Relaxed structures: SnSi2CGe2

In SnSi2CGe2, every Si atom was replaced by Zr or Pb. Each began in the structure of SnSi2CGe2, and the atoms and the lattice relaxed within its symmetry.

SnZr2CGe2 (P3m1), unstable to distortion according to a learned potential, relaxed in rev-vdW-DF2 (Quantum ESPRESSO):
{"group": "P3m1", "cell": {"a": 3.307, "c": 13.753}, "sites": [["C", "1a", 0, 0, 0.0775], ["Ge", "1b", "1/3", "2/3", 0.8114], ["Ge", "1c", "2/3", "1/3", 0.4545], ["Sn", "1a", 0, 0, 0.2419], ["Zr", "1b", "1/3", "2/3", 0.0135], ["Zr", "1c", "2/3", "1/3", 0.6513]]}

SnPb2CGe2 (P3m1), unstable to distortion according to a learned potential, relaxed in rev-vdW-DF2 (Quantum ESPRESSO):
{"group": "P3m1", "cell": {"a": 3.647, "c": 13.261}, "sites": [["C", "1a", 0, 0, 0.1048], ["Ge", "1b", "1/3", "2/3", 0.8181], ["Ge", "1c", "2/3", "1/3", 0.3974], ["Pb", "1b", "1/3", "2/3", 0.0334], ["Pb", "1c", "2/3", "1/3", 0.6307], ["Sn", "1a", 0, 0, 0.2656]]}
